Relaxed structures: La2CuZnSi2

In La2CuZnSi2, every Cu atom was replaced by Li, Pt or Au. Each began in the structure of La2CuZnSi2, and the atoms and the lattice relaxed within its symmetry.

La2LiZnSi2 (P-6m2), relaxed in PBEsol:
{"group": "P-6m2", "cell": {"a": 4.373, "c": 7.878}, "sites": [["La", "2i", "2/3", "1/3", 0.2424], ["Li", "1a", 0, 0, 0], ["Si", "1b", 0, 0, 0.5], ["Si", "1c", "1/3", "2/3", 0], ["Zn", "1d", "1/3", "2/3", 0.5]]}

La2PtZnSi2 (P-6m2), relaxed in PBEsol:
{"group": "P-6m2", "cell": {"a": 4.216, "c": 8.504}, "sites": [["La", "2i", "2/3", "1/3", 0.2383], ["Pt", "1a", 0, 0, 0], ["Si", "1b", 0, 0, 0.5], ["Si", "1c", "1/3", "2/3", 0], ["Zn", "1d", "1/3", "2/3", 0.5]]}

La2LiZnSi2 (P-6m2), held on the lattice of La2CuZnSi2, relaxed in r2SCAN:
{"group": "P-6m2", "cell": {"a": 4.195, "c": 8.691}, "sites": [["La", "2i", "2/3", "1/3", 0.2409], ["Li", "1a", 0, 0, 0], ["Si", "1b", 0, 0, 0.5], ["Si", "1c", "1/3", "2/3", 0], ["Zn", "1d", "1/3", "2/3", 0.5]]}

La2LiZnSi2 (P-6m2), held on the lattice of La2CuZnSi2, relaxed in PBEsol:
{"group": "P-6m2", "cell": {"a": 4.167, "c": 8.484}, "sites": [["La", "2i", "2/3", "1/3", 0.2419], ["Li", "1a", 0, 0, 0], ["Si", "1b", 0, 0, 0.5], ["Si", "1c", "1/3", "2/3", 0], ["Zn", "1d", "1/3", "2/3", 0.5]]}
